Relaxed structures: In6As5N

Biaxial strain was applied to In6As5N in the (10-10) plane. Positive strain is tensile. Indices refer to the conventional cell of the ordered crystal (P31m). The atoms and the rest of the lattice relaxed, so that the only stress is the imposed one.

In6As5N (P31m), relaxed in BEEF-vdW (VASP):
{"group": "P31m", "cell": {"a": 7.367, "c": 6.982}, "sites": [["As", "2b", "1/3", "2/3", 0.1251], ["As", "3c", 0, 0.3161, 0.6264], ["In", "1a", 0, 0, 0.4402], ["In", "2b", "1/3", "2/3", 0.51], ["In", "3c", 0, 0.2888, 0.0132], ["N", "1a", 0, 0, 0.1206]]}

In6As5N (P31m), relaxed in r2SCAN+D4 (our DFT code):
{"group": "P31m", "cell": {"a": 7.204, "c": 6.824}, "sites": [["As", "2b", "1/3", "2/3", 0.8756], ["As", "3c", 0, 0.6839, 0.3732], ["In", "1a", 0, 0, 0.5597], ["In", "2b", "1/3", "2/3", 0.4902], ["In", "3c", 0, 0.7108, 0.9865], ["N", "1a", 0, 0, 0.8797]]}

In6As5N (P31m), -1% biaxial strain in the (10-10) plane, relaxed in r2SCAN (our DFT code):
{"group": "Cm", "cell": {"a": 7.157, "b": 12.628, "c": 6.778, "beta": 90.0}, "sites": [["As", "2a", 0.3194, 0, 0.6261], ["As", "4b", 0.3448, 0.3416, 0.6262], ["As", "4b", 0.4971, 0.1672, 0.1232], ["In", "2a", 0.2893, 0, 0.014], ["In", "2a", 0.5, 0.5, 0.4416], ["In", "4b", 0.0003, 0.3333, 0.5103], ["In", "4b", 0.3545, 0.3559, 0.0145], ["N", "2a", 0.4981, 0.5, 0.1199]]}

In6As5N (P31m), -1% biaxial strain in the (10-10) plane, relaxed in PBEsol (our DFT code):
{"group": "Cm", "cell": {"a": 7.129, "b": 12.586, "c": 6.75, "beta": 90.0}, "sites": [["As", "2a", 0.0143, 0, 0.3738], ["As", "4b", 0.3364, 0.3327, 0.8771], ["As", "4b", 0.4881, 0.1583, 0.3737], ["In", "2a", 0.0442, 0, 0.9857], ["In", "2a", 0.3335, 0, 0.5592], ["In", "4b", 0.333, 0.3333, 0.4894], ["In", "4b", 0.4789, 0.1439, 0.9852], ["N", "2a", 0.3353, 0, 0.8805]]}

In6As5N (P31m), -1% biaxial strain in the (10-10) plane, relaxed in r2SCAN+D4 (our DFT code):
{"group": "Cm", "cell": {"a": 7.132, "b": 12.587, "c": 6.756, "beta": 90.0}, "sites": [["As", "2a", 0.0138, 0, 0.3738], ["As", "4b", 0.3364, 0.3328, 0.877], ["As", "4b", 0.4883, 0.1584, 0.3736], ["In", "2a", 0.044, 0, 0.986], ["In", "2a", 0.3333, 0, 0.5585], ["In", "4b", 0.333, 0.3332, 0.4897], ["In", "4b", 0.479, 0.1441, 0.9854], ["N", "2a", 0.3353, 0, 0.8802]]}

In6As5N (P31m), -0.5% biaxial strain in the (10-10) plane, relaxed in r2SCAN (our DFT code):
{"group": "Cm", "cell": {"a": 7.193, "b": 12.576, "c": 6.812, "beta": 90.0}, "sites": [["As", "2a", 0.0156, 0, 0.3736], ["As", "4b", 0.3347, 0.333, 0.8761], ["As", "4b", 0.4901, 0.1583, 0.3736], ["In", "2a", 0.0441, 0, 0.9862], ["In", "2a", 0.3335, 0, 0.559], ["In", "4b", 0.3334, 0.3333, 0.4899], ["In", "4b", 0.4782, 0.1443, 0.986], ["N", "2a", 0.3342, 0, 0.8798]]}

In6As5N (P31m), -0.5% biaxial strain in the (10-10) plane, relaxed in PBEsol (our DFT code):
{"group": "Cm", "cell": {"a": 7.165, "b": 12.53, "c": 6.784, "beta": 90.0}, "sites": [["As", "2a", 0.3174, 0, 0.6266], ["As", "4b", 0.3437, 0.3419, 0.6265], ["As", "4b", 0.4985, 0.167, 0.1236], ["In", "2a", 0.2891, 0, 0.014], ["In", "2a", 0.4998, 0.5, 0.4401], ["In", "4b", 0, 0.3333, 0.5104], ["In", "4b", 0.3551, 0.3558, 0.0142], ["N", "2a", 0.4991, 0.5, 0.1197]]}

In6As5N (P31m), -0.5% biaxial strain in the (10-10) plane, relaxed in r2SCAN+D4 (our DFT code):
{"group": "Cm", "cell": {"a": 7.168, "b": 12.534, "c": 6.79, "beta": 90.0}, "sites": [["As", "2a", 0.0156, 0, 0.3734], ["As", "4b", 0.3347, 0.333, 0.8763], ["As", "4b", 0.49, 0.1582, 0.3734], ["In", "2a", 0.0439, 0, 0.9862], ["In", "2a", 0.3335, 0, 0.5591], ["In", "4b", 0.3334, 0.3333, 0.4899], ["In", "4b", 0.4783, 0.1444, 0.986], ["N", "2a", 0.3342, 0, 0.88]]}

In6As5N (P31m), +0.5% biaxial strain in the (10-10) plane, relaxed in r2SCAN (our DFT code):
{"group": "Cm", "cell": {"a": 7.265, "b": 12.468, "c": 6.88, "beta": 90.0}, "sites": [["As", "2a", 0.4815, 0.5, 0.3731], ["As", "4b", 0.0072, 0.342, 0.3731], ["As", "4b", 0.1679, 0.1664, 0.8748], ["In", "2a", 0.1669, 0.5, 0.5601], ["In", "2a", 0.4554, 0.5, 0.9868], ["In", "4b", 0.0225, 0.3553, 0.987], ["In", "4b", 0.1668, 0.1666, 0.4904], ["N", "2a", 0.1674, 0.5, 0.8794]]}

In6As5N (P31m), +0.5% biaxial strain in the (10-10) plane, relaxed in PBEsol (our DFT code):
{"group": "Cm", "cell": {"a": 7.237, "b": 12.416, "c": 6.852, "beta": 90.0}, "sites": [["As", "2a", 0.1858, 0.5, 0.627], ["As", "4b", 0.1592, 0.1577, 0.6271], ["As", "4b", 0.4987, 0.1663, 0.1251], ["In", "2a", 0.2114, 0.5, 0.0134], ["In", "2a", 0.4998, 0.5, 0.4388], ["In", "4b", 0.1441, 0.1447, 0.0132], ["In", "4b", 0.4999, 0.1666, 0.51], ["N", "2a", 0.4992, 0.5, 0.1201]]}

In6As5N (P31m), +0.5% biaxial strain in the (10-10) plane, relaxed in r2SCAN+D4 (our DFT code):
{"group": "Cm", "cell": {"a": 7.24, "b": 12.424, "c": 6.858, "beta": 90.0}, "sites": [["As", "2a", 0.4814, 0.5, 0.3729], ["As", "4b", 0.0073, 0.3421, 0.3729], ["As", "4b", 0.1679, 0.1664, 0.8749], ["In", "2a", 0.1669, 0.5, 0.5603], ["In", "2a", 0.4556, 0.5, 0.9868], ["In", "4b", 0.0224, 0.3552, 0.987], ["In", "4b", 0.1668, 0.1666, 0.4904], ["N", "2a", 0.1674, 0.5, 0.8795]]}

In6As5N (P31m), +1% biaxial strain in the (10-10) plane, relaxed in r2SCAN (our DFT code):
{"group": "Cm", "cell": {"a": 7.301, "b": 12.423, "c": 6.915, "beta": 90.0}, "sites": [["As", "2a", 0.4803, 0.5, 0.3729], ["As", "4b", 0.0061, 0.3421, 0.3729], ["As", "4b", 0.169, 0.1662, 0.8742], ["In", "2a", 0.1669, 0.5, 0.5606], ["In", "2a", 0.4553, 0.5, 0.9869], ["In", "4b", 0.0229, 0.3551, 0.9874], ["In", "4b", 0.1667, 0.1666, 0.4906], ["N", "2a", 0.1682, 0.5, 0.8793]]}

In6As5N (P31m), +1% biaxial strain in the (10-10) plane, relaxed in PBEsol (our DFT code):
{"group": "Cm", "cell": {"a": 7.273, "b": 12.369, "c": 6.886, "beta": 90.0}, "sites": [["As", "2a", 0.4795, 0.5, 0.3727], ["As", "4b", 0.0062, 0.3425, 0.3728], ["As", "4b", 0.1692, 0.1661, 0.8743], ["In", "2a", 0.1669, 0.5, 0.5617], ["In", "2a", 0.4551, 0.5, 0.9868], ["In", "4b", 0.0231, 0.3551, 0.9873], ["In", "4b", 0.1666, 0.1666, 0.4902], ["N", "2a", 0.1683, 0.5, 0.8797]]}

In6As5N (P31m), +1% biaxial strain in the (10-10) plane, relaxed in BEEF-vdW (VASP):
{"group": "Cm", "cell": {"a": 7.44, "b": 12.666, "c": 7.051, "beta": 90.0}, "sites": [["As", "2a", 0.4803, 0.5, 0.3733], ["As", "4b", 0.0062, 0.3422, 0.3733], ["As", "4b", 0.169, 0.1661, 0.8737], ["In", "2a", 0.1669, 0.5, 0.5608], ["In", "2a", 0.455, 0.5, 0.9872], ["In", "4b", 0.0232, 0.3552, 0.9875], ["In", "4b", 0.1666, 0.1667, 0.4903], ["N", "2a", 0.1681, 0.5, 0.8791]]}

In6As5N (P31m), +1% biaxial strain in the (10-10) plane, relaxed in r2SCAN+D4 (our DFT code):
{"group": "Cm", "cell": {"a": 7.276, "b": 12.378, "c": 6.893, "beta": 90.0}, "sites": [["As", "2a", 0.1866, 0.5, 0.6273], ["As", "4b", 0.1606, 0.1578, 0.6273], ["As", "4b", 0.4975, 0.1661, 0.1257], ["In", "2a", 0.2112, 0.5, 0.0131], ["In", "2a", 0.4998, 0.5, 0.4392], ["In", "4b", 0.1438, 0.145, 0.0126], ["In", "4b", 0.5, 0.1666, 0.5094], ["N", "2a", 0.4984, 0.5, 0.1207]]}

In6As5N (P31m), +1% biaxial strain in the (10-10) plane, other dimensions held, relaxed in r2SCAN (our DFT code):
{"group": "Cm", "cell": {"a": 7.301, "b": 12.521, "c": 6.915, "beta": 90.0}, "sites": [["As", "2a", 0.4816, 0.5, 0.3734], ["As", "4b", 0.0071, 0.342, 0.3733], ["As", "4b", 0.1679, 0.1664, 0.8746], ["In", "2a", 0.1669, 0.5, 0.56], ["In", "2a", 0.4552, 0.5, 0.9868], ["In", "4b", 0.0226, 0.3554, 0.987], ["In", "4b", 0.1668, 0.1666, 0.4904], ["N", "2a", 0.1675, 0.5, 0.8793]]}

In6As5N (P31m), +1% biaxial strain in the (10-10) plane, other dimensions held, relaxed in PBEsol (our DFT code):
{"group": "Cm", "cell": {"a": 7.273, "b": 12.472, "c": 6.886, "beta": 90.0}, "sites": [["As", "2a", 0.481, 0.5, 0.3732], ["As", "4b", 0.0073, 0.3423, 0.3732], ["As", "4b", 0.168, 0.1663, 0.8747], ["In", "2a", 0.1669, 0.5, 0.561], ["In", "2a", 0.455, 0.5, 0.9867], ["In", "4b", 0.0227, 0.3554, 0.9868], ["In", "4b", 0.1667, 0.1666, 0.4901], ["N", "2a", 0.1675, 0.5, 0.8797]]}

In6As5N (P31m), +1% biaxial strain in the (10-10) plane, other dimensions held, relaxed in r2SCAN+D4 (our DFT code):
{"group": "Cm", "cell": {"a": 7.276, "b": 12.478, "c": 6.893, "beta": 90.0}, "sites": [["As", "2a", 0.1852, 0.5, 0.6268], ["As", "4b", 0.1595, 0.158, 0.6269], ["As", "4b", 0.4987, 0.1664, 0.1253], ["In", "2a", 0.2113, 0.5, 0.0132], ["In", "2a", 0.4998, 0.5, 0.4398], ["In", "4b", 0.1441, 0.1447, 0.013], ["In", "4b", 0.4999, 0.1666, 0.5096], ["N", "2a", 0.4992, 0.5, 0.1207]]}
